Relaxed structures: TaNb5AsP5

One point defect at a time was put into TaNb5AsP5: P vacancy (site 2 of 5); As-on-Ta antisite; P interstitial. The perfect cell has 48 atoms. Its lattice was held, and the atoms relaxed.

TaNb5AsP5 (P1), relaxed in r2SCAN+D3(BJ)-ATM:
48
Lattice="6.6948 0 0 -3.3474 6.6745 -0.0021 -1.6737 -1.674 17.241" pbc="T T T"
P 1.674 0 1.859
P 5.022 0 1.859
P -1.673 3.337 1.858
P 1.674 3.337 1.858
Nb 0 1.669 2.787
Nb 3.347 1.669 2.787
Nb 0 5.007 2.786
Nb 3.347 5.007 2.786
As 1.673 1.667 4.788
As 5.021 1.667 4.788
As -1.674 5.004 4.787
As 1.673 5.004 4.787
Nb 0 -0.001 5.827
Nb 3.347 -0.001 5.827
Nb 0 3.336 5.826
Nb 3.347 3.336 5.826
P 0.001 1.666 7.722
P 3.348 1.666 7.722
P -3.347 5.004 7.721
P 0.001 5.004 7.721
Nb 1.674 -0.001 8.664
Nb 5.022 -0.001 8.664
Nb -1.673 3.337 8.663
Nb 1.674 3.337 8.663
P 0 -0.005 10.571
P 3.347 -0.005 10.571
P 0 3.333 10.57
P 3.347 3.333 10.57
Nb -1.674 1.664 11.511
Nb 1.673 1.664 11.511
Nb -1.674 5.001 11.51
Nb 1.673 5.001 11.51
P -1.674 -0.006 13.419
P 1.674 -0.006 13.419
P -1.674 3.332 13.418
P 1.674 3.332 13.418
Nb 0 1.665 14.364
Nb 3.348 1.665 14.364
Nb -3.347 5.002 14.363
Nb 0 5.002 14.363
P -1.674 1.663 16.267
P 1.673 1.663 16.267
P -1.674 5 16.266
P 1.673 5 16.266
Ta -0.001 -0.005 17.203
Ta 3.347 -0.005 17.203
Ta -3.348 3.332 17.202
Ta -0.001 3.332 17.202

A neutral P vacancy (site 2 of 5) in TaNb5AsP5 (P1), 48-atom cell, relaxed in r2SCAN:
47
Lattice="6.7167 0 -0.0001 -3.3583 6.6914 -0.0027 -1.6793 -1.6798 17.3079" pbc="T T T"
P 1.681 0 1.854
P 5.037 0.001 1.853
P -1.68 3.347 1.852
P 1.68 3.347 1.851
Nb 0 1.672 2.784
Nb 3.359 1.673 2.786
Nb 0 5.019 2.785
Nb 3.359 5.017 2.785
As 1.679 1.672 4.801
As 5.038 1.672 4.801
As -1.679 5.017 4.801
As 1.679 5.016 4.799
Nb -0.002 -0.002 5.85
Nb 3.361 -0.002 5.85
Nb -0.001 3.344 5.853
Nb 3.359 3.344 5.852
P -0.002 1.663 7.755
P 3.359 1.663 7.756
P -3.361 5.023 7.753
P 0.001 5.022 7.755
Nb 1.679 -0.003 8.721
Nb 5.038 -0.001 8.716
Nb -1.678 3.342 8.696
Nb 1.679 3.344 8.7
P 0.003 3.341 10.609
P 3.355 3.341 10.61
P 0.03 -0.006 10.669
P 3.327 -0.005 10.668
Nb -1.679 1.675 11.575
Nb 1.678 1.689 11.567
Nb -1.679 4.987 11.569
Nb 1.679 5.007 11.571
P -1.682 -0.006 13.487
P 1.681 3.31 13.485
P -1.679 3.368 13.484
Nb -0.028 1.687 14.414
Nb 3.386 1.689 14.415
Nb -3.387 4.989 14.414
Nb 0.03 4.987 14.414
P -1.679 1.678 16.316
P 1.679 1.651 16.288
P -1.679 5.025 16.287
P 1.68 5.003 16.316
Ta 0.006 -0.008 17.261
Ta 3.353 -0.006 17.259
Ta -3.359 3.339 17.255
Ta 0.001 3.339 17.253

A neutral P vacancy (site 2 of 5) in TaNb5AsP5 (P1), 48-atom cell, relaxed in PBEsol:
47
Lattice="6.6857 0 -0.0006 -3.3428 6.6631 0.0005 -1.6729 -1.6652 17.0264" pbc="T T T"
P 1.672 0 1.832
P 5.014 0.001 1.831
P -1.672 3.334 1.832
P 1.672 3.334 1.831
Nb 0 1.666 2.739
Nb 3.343 1.667 2.741
Nb 0 4.999 2.741
Nb 3.343 4.997 2.741
As 1.671 1.668 4.73
As 5.015 1.667 4.729
As -1.671 4.998 4.732
As 1.671 4.998 4.729
Nb -0.002 0.001 5.754
Nb 3.345 0.001 5.756
Nb -0.001 3.332 5.759
Nb 3.343 3.332 5.757
P -0.003 1.66 7.637
P 3.343 1.66 7.639
P -3.347 5.003 7.637
P 0.001 5.003 7.639
Nb 1.67 0 8.574
Nb 5.014 0.002 8.574
Nb -1.671 3.332 8.555
Nb 1.671 3.332 8.558
P 0.002 3.331 10.447
P 3.339 3.331 10.447
P 0.026 -0.001 10.497
P 3.313 0 10.496
Nb -1.672 1.673 11.377
Nb 1.669 1.68 11.385
Nb -1.672 4.978 11.386
Nb 1.67 4.991 11.376
P -1.675 -0.001 13.268
P -1.673 3.347 13.271
P 1.672 3.313 13.273
Nb -0.018 1.679 14.168
Nb 3.358 1.68 14.169
Nb -3.362 4.981 14.17
Nb 0.017 4.979 14.17
P -1.673 1.678 16.043
P 1.67 1.653 16.026
P -1.673 5.011 16.027
P 1.671 4.991 16.043
Ta 0.002 0 16.976
Ta 3.339 0.002 16.974
Ta -3.344 3.333 16.969
Ta -0.001 3.333 16.967

A neutral P vacancy (site 2 of 5) in TaNb5AsP5 (P1), 48-atom cell, relaxed in r2SCAN+D3(BJ)-ATM:
47
Lattice="6.6948 0 0 -3.3474 6.6745 -0.0021 -1.6737 -1.674 17.241" pbc="T T T"
P 1.675 -0.001 1.847
P 5.021 0 1.846
P -1.674 3.338 1.846
P 1.675 3.338 1.844
Nb 0 1.668 2.775
Nb 3.348 1.668 2.776
Nb 0 5.007 2.776
Nb 3.348 5.005 2.775
As 1.673 1.668 4.784
As 5.022 1.669 4.783
As -1.673 5.005 4.784
As 1.674 5.004 4.782
Nb -0.002 -0.001 5.828
Nb 3.35 -0.001 5.828
Nb -0.001 3.336 5.831
Nb 3.348 3.336 5.83
P -0.002 1.66 7.727
P 3.348 1.66 7.728
P -3.35 5.011 7.725
P 0.001 5.01 7.727
Nb 1.673 -0.002 8.688
Nb 5.021 0 8.683
Nb -1.673 3.335 8.663
Nb 1.674 3.336 8.667
P 0.03 -0.005 10.628
P 3.316 -0.004 10.628
P 0.003 3.333 10.57
P 3.344 3.333 10.571
Nb -1.674 1.672 11.529
Nb 1.673 1.684 11.527
Nb -1.674 4.978 11.529
Nb 1.673 4.996 11.525
P -1.676 -0.005 13.433
P 1.675 3.307 13.434
P -1.674 3.356 13.433
Nb -0.023 1.682 14.355
Nb 3.371 1.683 14.356
Nb -3.372 4.981 14.355
Nb 0.025 4.979 14.355
P 1.674 1.647 16.226
P -1.674 5.014 16.225
P -1.674 1.675 16.251
P 1.675 4.991 16.251
Ta 0.005 -0.006 17.193
Ta 3.343 -0.005 17.192
Ta -3.347 3.332 17.188
Ta 0.001 3.332 17.186

A neutral P vacancy (site 2 of 5) in TaNb5AsP5 (P1), 48-atom cell, relaxed in HSE06:
47
Lattice="6.693 0 0 -3.3465 6.6543 -0.002 -1.6732 -1.6687 17.1477" pbc="T T T"
P 1.673 0 1.845
P 5.019 0 1.845
P -1.674 3.326 1.845
P 1.673 3.326 1.845
Nb -0.001 1.663 2.77
Nb 3.346 1.663 2.772
Nb 0 4.992 2.77
Nb 3.346 4.987 2.771
As 1.673 1.662 4.768
As 5.02 1.664 4.767
As -1.674 4.989 4.765
As 1.673 4.987 4.764
Nb -0.003 -0.003 5.798
Nb 3.348 -0.003 5.798
Nb 0 3.327 5.804
Nb 3.346 3.327 5.803
P -0.002 1.654 7.691
P 3.349 1.654 7.69
P -3.348 4.996 7.687
P 0.002 4.995 7.687
Nb 1.674 -0.003 8.637
Nb 5.02 -0.003 8.633
Nb -1.673 3.323 8.618
Nb 1.674 3.325 8.617
P 0.001 3.323 10.512
P 3.346 3.324 10.512
P 0.03 -0.003 10.566
P 3.318 -0.003 10.566
Nb -1.673 1.667 11.46
Nb 1.674 1.679 11.469
Nb -1.673 4.968 11.464
Nb 1.674 4.981 11.456
P -1.674 -0.004 13.357
P 1.673 3.298 13.359
P -1.673 3.351 13.359
Nb -0.03 1.678 14.271
Nb 3.377 1.678 14.271
Nb -3.378 4.966 14.27
Nb 0.031 4.966 14.27
P 1.673 1.648 16.124
P -1.674 4.997 16.123
P -1.673 1.672 16.155
P 1.673 4.974 16.155
Ta 0.008 -0.007 17.091
Ta 3.339 -0.007 17.091
Ta -3.346 3.324 17.088
Ta 0 3.324 17.088

A neutral As-on-Ta antisite in TaNb5AsP5 (P1), 48-atom cell, relaxed in r2SCAN:
48
Lattice="6.7167 0 -0.0001 -3.3583 6.6914 -0.0027 -1.6793 -1.6798 17.3079" pbc="T T T"
Ta -1.679 5.008 0.009
Ta 1.68 5.033 0.007
P 1.675 -0.017 1.875
P 5.032 0.052 1.896
P -1.683 3.293 1.894
P 1.675 3.363 1.873
Nb -0.005 5.019 2.824
Nb 3.354 5.015 2.819
Nb -0.01 1.675 2.856
Nb 3.361 1.673 2.858
As 5.034 1.669 4.844
As -1.684 5.019 4.823
As 1.675 5.011 4.823
As 1.675 1.669 4.851
Nb -0.004 -0.006 5.881
Nb 3.356 -0.006 5.879
Nb -0.006 3.343 5.877
Nb 3.356 3.345 5.88
P -0.002 1.669 7.772
P 3.358 1.67 7.773
P -3.361 5.016 7.767
P -0.001 5.016 7.768
Nb 1.678 -0.003 8.713
Nb 5.035 -0.003 8.714
Nb -1.68 3.342 8.709
Nb 1.678 3.342 8.71
P -0.001 -0.005 10.616
P 3.358 -0.003 10.619
P 0 3.34 10.614
P 3.358 3.342 10.613
Nb -1.68 1.67 11.554
Nb 1.68 1.669 11.552
Nb -1.679 5.011 11.552
Nb 1.678 5.009 11.551
P -1.668 -0.007 13.455
P 1.674 -0.004 13.454
P -1.677 3.34 13.459
P 1.681 3.341 13.46
Nb 0.002 1.668 14.433
Nb 3.364 1.682 14.402
Nb -3.356 5.012 14.431
Nb 0.005 4.998 14.403
P -1.734 1.726 16.32
P 1.738 1.748 16.301
P -1.623 4.932 16.3
P 1.623 4.954 16.318
As 0.054 -0.004 16.7
Ta 3.352 -0.005 17.253

A neutral As-on-Ta antisite in TaNb5AsP5 (P1), 48-atom cell, relaxed in PBEsol:
48
Lattice="6.6857 0 -0.0006 -3.3428 6.6631 0.0005 -1.6729 -1.6652 17.0264" pbc="T T T"
P 1.668 0.001 1.831
P 1.67 3.328 1.831
P 5.01 0.043 1.873
P -1.674 3.285 1.873
Nb -0.011 1.666 2.807
Nb 3.35 1.664 2.808
Nb -0.004 4.996 2.766
Nb 3.339 4.993 2.763
As -1.674 5.004 4.745
As 1.668 4.993 4.745
As 1.668 1.667 4.774
As 5.011 1.667 4.772
Nb -0.003 -0.002 5.781
Nb 3.342 -0.003 5.78
Nb -0.005 3.335 5.78
Nb 3.342 3.337 5.783
P -0.002 1.667 7.652
P 3.342 1.668 7.652
P -3.346 5 7.65
P -0.002 4.999 7.651
Nb 1.67 0.003 8.57
Nb 5.011 0.002 8.571
Nb -1.674 3.333 8.568
Nb 1.67 3.333 8.569
P -0.002 0 10.447
P -0.002 3.331 10.446
P 3.341 3.333 10.447
P 3.341 0.001 10.451
Nb -1.672 1.669 11.361
Nb 1.67 1.668 11.36
Nb -1.673 4.996 11.361
Nb 1.67 4.995 11.36
P -1.659 -0.002 13.242
P 1.661 0.001 13.241
P -1.671 3.331 13.246
P 1.67 3.332 13.247
Nb -0.001 1.67 14.194
Nb 3.346 1.678 14.162
Nb -3.343 4.994 14.193
Nb 0.002 4.986 14.164
P 1.721 1.742 16.04
P -1.623 4.921 16.041
P -1.721 1.723 16.057
P 1.621 4.942 16.055
As 0.042 0 16.506
Ta 3.334 -0.001 16.969
Ta -3.346 3.319 17.02
Ta 0.001 3.344 17.019

A neutral As-on-Ta antisite in TaNb5AsP5 (P1), 48-atom cell, relaxed in r2SCAN+D3(BJ)-ATM:
48
Lattice="6.6948 0 0 -3.3474 6.6745 -0.0021 -1.6737 -1.674 17.241" pbc="T T T"
Ta -1.675 4.994 0.008
Ta 1.675 5.021 0.006
P 1.669 -0.013 1.863
P 5.015 0.05 1.891
P -1.677 3.286 1.889
P 1.669 3.351 1.862
Nb -0.01 1.671 2.844
Nb 3.35 1.669 2.846
Nb -0.006 5.006 2.812
Nb 3.342 5.003 2.808
As 1.669 1.666 4.832
As 5.017 1.666 4.825
As -1.678 5.008 4.804
As 1.669 4.998 4.805
Nb -0.005 -0.005 5.857
Nb 3.345 -0.005 5.856
Nb -0.006 3.336 5.855
Nb 3.345 3.337 5.857
P -0.002 1.666 7.743
P 3.347 1.666 7.743
P -3.35 5.004 7.738
P -0.001 5.004 7.739
Nb 1.673 -0.002 8.678
Nb 5.019 -0.002 8.679
Nb -1.675 3.335 8.675
Nb 1.672 3.335 8.676
P -0.001 -0.004 10.575
P 3.347 -0.003 10.578
P 0 3.332 10.573
P 3.347 3.335 10.572
Nb -1.675 1.667 11.509
Nb 1.674 1.666 11.507
Nb -1.673 4.999 11.507
Nb 1.673 4.998 11.507
P -1.662 -0.006 13.403
P 1.668 -0.003 13.403
P -1.671 3.333 13.408
P 1.676 3.334 13.409
Nb 3.354 1.678 14.347
Nb 0.005 4.987 14.348
Nb 0.002 1.666 14.378
Nb -3.345 5 14.376
P 1.731 1.746 16.239
P -1.618 4.919 16.238
P -1.727 1.72 16.262
P 1.62 4.946 16.258
As 0.06 -0.003 16.643
Ta 3.339 -0.004 17.189

A neutral As-on-Ta antisite in TaNb5AsP5 (P1), 48-atom cell, relaxed in HSE06:
48
Lattice="6.693 0 0 -3.3465 6.6543 -0.002 -1.6732 -1.6687 17.1477" pbc="T T T"
Ta -1.675 4.986 0.007
Ta 1.67 4.99 0.005
P 1.656 -0.002 1.841
P 1.656 3.325 1.843
P 5.008 0.045 1.886
P -1.686 3.277 1.888
Nb -0.031 1.661 2.829
Nb 3.355 1.661 2.829
Nb -0.015 4.989 2.791
Nb 3.332 4.986 2.79
As 1.663 1.661 4.792
As 5.008 1.661 4.803
As -1.684 4.991 4.771
As 1.663 4.983 4.771
Nb -0.01 -0.004 5.81
Nb 3.336 -0.006 5.808
Nb -0.01 3.327 5.809
Nb 3.336 3.327 5.812
P -0.006 1.66 7.699
P 3.342 1.66 7.7
P -3.352 4.99 7.7
P -0.003 4.989 7.7
Nb 1.672 -0.001 8.637
Nb 5.015 -0.002 8.635
Nb -1.675 3.321 8.632
Nb 1.669 3.323 8.632
P -0.002 -0.003 10.521
P 3.345 -0.004 10.527
P -0.001 3.324 10.518
P 3.347 3.327 10.521
Nb 1.672 1.665 11.447
Nb -1.673 4.988 11.446
Nb 1.671 4.986 11.448
Nb -1.672 1.665 11.451
P -1.648 -0.004 13.338
P 1.659 -0.003 13.334
P -1.669 3.326 13.334
P 1.679 3.324 13.334
Nb 0.003 1.666 14.3
Nb 3.359 1.678 14.259
Nb -3.344 4.988 14.299
Nb 0.013 4.973 14.263
P 1.741 1.764 16.121
P -1.607 4.882 16.123
P -1.734 1.69 16.18
P 1.613 4.955 16.182
As 0.19 0.001 16.66
Ta 3.326 -0.009 17.097

A neutral P interstitial in TaNb5AsP5 (P1), 48-atom cell, relaxed in r2SCAN:
49
Lattice="6.7167 0 -0.0001 -3.3583 6.6914 -0.0027 -1.6793 -1.6798 17.3079" pbc="T T T"
P 1.67 0.005 1.787
P 5.025 -0.008 1.786
P -1.69 3.392 1.786
P 1.667 3.377 1.784
Nb -0.045 1.688 2.654
Nb 3.385 1.693 2.66
Nb -0.009 5.035 2.761
Nb 3.35 5.038 2.762
As 1.666 1.69 4.464
As 5.028 1.692 4.714
As -1.689 5.034 4.775
As 1.669 5.041 4.772
Nb -0.003 0.073 5.822
Nb 3.339 0.075 5.829
Nb -0.004 3.31 5.824
Nb 3.339 3.314 5.819
P 1.67 1.693 6.833
P -3.368 5.034 7.729
P -0.011 5.036 7.727
P -0.268 1.687 7.914
P 3.605 1.69 7.912
Nb 1.662 0.038 8.703
Nb 1.672 3.338 8.701
Nb 5.03 -0.083 8.772
Nb -1.689 3.458 8.772
P -0.008 -0.003 10.663
P 3.342 0 10.658
P -0.005 3.372 10.659
P 3.34 3.374 10.66
Nb 1.667 1.685 11.549
Nb -1.692 1.685 11.556
Nb -1.691 5.036 11.585
Nb 1.666 5.03 11.589
P -1.692 0.018 13.469
P 1.669 0.016 13.471
P -1.689 3.352 13.468
P 1.669 3.353 13.471
Nb -0.008 1.683 14.39
Nb 3.346 1.685 14.391
Nb -3.368 5.031 14.386
Nb -0.009 5.03 14.389
P -1.69 1.681 16.285
P 1.669 1.683 16.286
P -1.688 5.03 16.282
P 1.668 5.031 16.282
Ta -0.011 0.01 17.219
Ta 3.347 0.012 17.216
Ta -3.369 3.36 17.202
Ta -0.012 3.356 17.202

A neutral P interstitial in TaNb5AsP5 (P1), 48-atom cell, relaxed in PBEsol:
49
Lattice="6.6857 0 -0.0006 -3.3428 6.6631 0.0005 -1.6729 -1.6652 17.0264" pbc="T T T"
P 1.662 0.007 1.766
P 5.002 -0.011 1.762
P -1.681 3.38 1.763
P 1.66 3.362 1.764
Nb -0.05 1.681 2.61
Nb 3.375 1.685 2.613
Nb -0.009 5.014 2.721
Nb 3.335 5.016 2.722
As 1.66 1.687 4.384
As 5.005 1.688 4.642
As -1.681 5.015 4.71
As 1.66 5.023 4.708
Nb -0.005 0.073 5.734
Nb 3.325 0.077 5.74
Nb -0.006 3.299 5.738
Nb 3.324 3.304 5.731
P 1.662 1.686 6.722
P -3.354 5.016 7.609
P -0.012 5.018 7.608
P -0.27 1.684 7.805
P 3.591 1.687 7.802
Nb 5.004 -0.085 8.626
Nb 1.654 0.035 8.558
Nb 1.664 3.334 8.556
Nb -1.682 3.453 8.629
P -0.009 0.002 10.495
P 3.324 0.005 10.49
P -0.006 3.364 10.492
P 3.324 3.365 10.494
Nb -1.685 1.683 11.358
Nb 1.658 1.683 11.356
Nb -1.684 5.021 11.391
Nb 1.657 5.013 11.394
P -1.685 0.024 13.251
P 1.66 0.022 13.254
P -1.682 3.343 13.251
P 1.66 3.344 13.255
Nb -0.009 1.682 14.146
Nb 3.33 1.683 14.146
Nb -3.353 5.015 14.143
Nb -0.011 5.014 14.146
P -1.684 1.681 16.018
P 1.66 1.683 16.02
P -1.681 5.018 16.017
P 1.659 5.017 16.017
Ta -0.012 0.018 16.932
Ta 3.33 0.02 16.929
Ta -0.014 3.348 16.916
Ta -3.354 3.354 16.917

A neutral P interstitial in TaNb5AsP5 (P1), 48-atom cell, relaxed in r2SCAN+D3(BJ)-ATM:
49
Lattice="6.6948 0 0 -3.3474 6.6745 -0.0021 -1.6737 -1.674 17.241" pbc="T T T"
P 1.664 0.006 1.781
P 5.009 -0.009 1.78
P -1.684 3.384 1.779
P 1.662 3.368 1.779
Nb -0.045 1.684 2.646
Nb 3.374 1.688 2.651
Nb -0.009 5.022 2.752
Nb 3.34 5.025 2.753
As 1.662 1.688 4.449
As 5.012 1.688 4.696
As -1.683 5.022 4.757
As 1.663 5.028 4.755
Nb -0.004 0.072 5.799
Nb 3.329 0.074 5.806
Nb -0.005 3.304 5.802
Nb 3.33 3.307 5.797
P 1.664 1.689 6.808
P -3.357 5.022 7.698
P -0.011 5.024 7.697
P -0.268 1.684 7.884
P 3.594 1.686 7.881
Nb 5.013 -0.083 8.738
Nb 1.657 0.037 8.671
Nb 1.667 3.331 8.669
Nb -1.684 3.451 8.738
P -0.007 -0.002 10.622
P 3.331 0.001 10.617
P -0.005 3.365 10.618
P 3.33 3.366 10.619
Nb -1.686 1.682 11.509
Nb 1.662 1.682 11.504
Nb -1.685 5.024 11.54
Nb 1.661 5.018 11.543
P -1.686 0.019 13.417
P 1.663 0.017 13.418
P -1.684 3.345 13.416
P 1.664 3.346 13.419
Nb -0.008 1.68 14.334
Nb 3.336 1.682 14.334
Nb -3.357 5.02 14.33
Nb -0.01 5.019 14.333
P -1.685 1.678 16.222
P 1.664 1.68 16.224
P -1.683 5.019 16.22
P 1.662 5.02 16.22
Ta 3.336 0.014 17.149
Ta -0.012 3.348 17.136
Ta -3.358 3.353 17.136
Ta -0.011 0.012 17.152

A neutral P interstitial in TaNb5AsP5 (P1), 48-atom cell, relaxed in HSE06:
49
Lattice="6.693 0 0 -3.3465 6.6543 -0.002 -1.6732 -1.6687 17.1477" pbc="T T T"
P 1.664 0.005 1.782
P 5.009 -0.006 1.779
P -1.685 3.371 1.778
P 1.663 3.359 1.781
Nb -0.046 1.683 2.639
Nb 3.371 1.682 2.64
Nb -0.011 5.008 2.74
Nb 3.336 5.01 2.74
As 1.663 1.68 4.425
As 5.009 1.681 4.676
As -1.685 4.997 4.735
As 1.663 5.017 4.735
Nb -0.002 0.067 5.771
Nb 3.328 0.066 5.774
Nb -0.002 3.294 5.774
Nb 3.328 3.294 5.772
P 1.662 1.68 6.764
P -3.357 5.007 7.656
P -0.011 5.007 7.656
P -0.268 1.68 7.841
P 3.594 1.68 7.842
Nb 1.662 0.04 8.621
Nb 1.664 3.32 8.62
Nb 5.01 -0.082 8.693
Nb -1.684 3.442 8.691
P -0.006 -0.001 10.565
P 3.332 0 10.565
P -0.006 3.357 10.564
P 3.331 3.358 10.564
Nb -1.683 1.679 11.437
Nb 1.663 1.679 11.437
Nb -1.684 5.009 11.478
Nb 1.663 5.001 11.477
P -1.685 0.02 13.341
P 1.662 0.022 13.345
P -1.684 3.337 13.342
P 1.662 3.335 13.344
Nb -0.01 1.678 14.249
Nb 3.335 1.679 14.25
Nb -3.358 5.007 14.246
Nb -0.01 5.005 14.246
P -1.685 1.675 16.129
P 1.663 1.675 16.129
P -1.684 5.006 16.125
P 1.662 5.005 16.125
Ta -3.357 3.343 17.042
Ta -0.011 3.339 17.043
Ta -0.011 0.013 17.059
Ta 3.336 0.013 17.054
